Relaxed structures: Ti2CN

One point defect at a time was put into Ti2CN: C vacancy; N-on-C antisite. The perfect cell has 32 atoms. Its lattice was held, and the atoms relaxed.

Ti2CN (R-3m), relaxed in LDA (VASP):
{"group": "R-3m", "cell": {"a": 2.985, "c": 29.256}, "sites": [["C", "6c", 0, 0, 0.3759], ["N", "6c", 0, 0, 0.1261], ["Ti", "3a", 0, 0, 0], ["Ti", "3b", 0, 0, 0.5], ["Ti", "6c", 0, 0, 0.2499]]}

A neutral C vacancy in Ti2CN (R-3m), 32-atom cell, relaxed in LDA (VASP):
{"group": "R3m", "cell": {"a": 5.971, "c": 29.256}, "sites": [["C", "3a", 0, 0, 0.6249], ["C", "9b", 0.0005, 0.5003, 0.3758], ["C", "9b", 0.1673, 0.3345, 0.9576], ["N", "3a", 0, 0, 0.1252], ["N", "3a", 0, 0, 0.874], ["N", "9b", 0.0011, 0.5005, 0.1259], ["N", "9b", 0.1668, 0.3336, 0.2071], ["Ti", "3a", 0, 0, 0.0007], ["Ti", "3a", 0, 0, 0.251], ["Ti", "3a", 0, 0, 0.4992], ["Ti", "3a", 0, 0, 0.7491], ["Ti", "9b", 0.0009, 0.5005, 0.4998], ["Ti", "9b", 0.0108, 0.5054, 0.7521], ["Ti", "9b", 0.1673, 0.3346, 0.5829], ["Ti", "9b", 0.1711, 0.3423, 0.3321]]}

A neutral N-on-C antisite in Ti2CN (R-3m), 32-atom cell, relaxed in LDA (VASP):
{"group": "R3m", "cell": {"a": 5.971, "c": 29.256}, "sites": [["C", "3a", 0, 0, 0.6245], ["C", "9b", 0.1667, 0.3335, 0.7092], ["C", "9b", 0.167, 0.3339, 0.9576], ["N", "3a", 0, 0, 0.1254], ["N", "3a", 0, 0, 0.3761], ["N", "3a", 0, 0, 0.874], ["N", "9b", 0.0007, 0.5004, 0.1258], ["N", "9b", 0.1667, 0.3334, 0.2073], ["Ti", "3a", 0, 0, 0.2498], ["Ti", "3a", 0, 0, 0.4999], ["Ti", "3a", 0, 0, 0.7504], ["Ti", "3a", 0, 0, 0], ["Ti", "9b", 0.0003, 0.5002, 0.2498], ["Ti", "9b", 0.0005, 0.5003, 0.0001], ["Ti", "9b", 0.001, 0.5005, 0.7502], ["Ti", "9b", 0.1668, 0.3337, 0.8332]]}
